Relaxed structures: RuCoNiSi6

In RuCoNiSi6 at 4.5 GPa, every Co atom was replaced by Mo or Ir. Each began in the structure of RuCoNiSi6, and the atoms and the lattice relaxed at 4.5 GPa within its symmetry.

RuMoNiSi6 (I4mm), at 4.5 GPa, relaxed in r2SCAN (VASP):
{"group": "I4mm", "cell": {"a": 3.569, "c": 19.824}, "sites": [["Mo", "2a", 0, 0, 0.6632], ["Ni", "2a", 0, 0, 0.9972], ["Ru", "2a", 0, 0, 0.3406], ["Si", "4b", 0, 0.5, 0.0699], ["Si", "4b", 0, 0.5, 0.2561], ["Si", "4b", 0, 0.5, 0.4235]]}

RuMoNiSi6 (I4mm), at 4.5 GPa, relaxed in PBEsol (VASP):
{"group": "I4mm", "cell": {"a": 3.564, "c": 19.774}, "sites": [["Mo", "2a", 0, 0, 0.6633], ["Ni", "2a", 0, 0, 0.9973], ["Ru", "2a", 0, 0, 0.3403], ["Si", "4b", 0, 0.5, 0.0703], ["Si", "4b", 0, 0.5, 0.256], ["Si", "4b", 0, 0.5, 0.4233]]}

RuIrNiSi6 (I4mm), at 4.5 GPa, relaxed in r2SCAN (VASP):
{"group": "I4mm", "cell": {"a": 3.839, "c": 17.138}, "sites": [["Ir", "2a", 0, 0, 0.6607], ["Ni", "2a", 0, 0, 0.0003], ["Ru", "2a", 0, 0, 0.3392], ["Si", "4b", 0, 0.5, 0.076], ["Si", "4b", 0, 0.5, 0.2509], ["Si", "4b", 0, 0.5, 0.423]]}

RuIrNiSi6 (I4mm), at 4.5 GPa, relaxed in PBEsol (VASP):
{"group": "I4mm", "cell": {"a": 3.847, "c": 17.051}, "sites": [["Ir", "2a", 0, 0, 0.661], ["Ni", "2a", 0, 0, 0.0002], ["Ru", "2a", 0, 0, 0.339], ["Si", "4b", 0, 0.5, 0.0762], ["Si", "4b", 0, 0.5, 0.2511], ["Si", "4b", 0, 0.5, 0.4226]]}
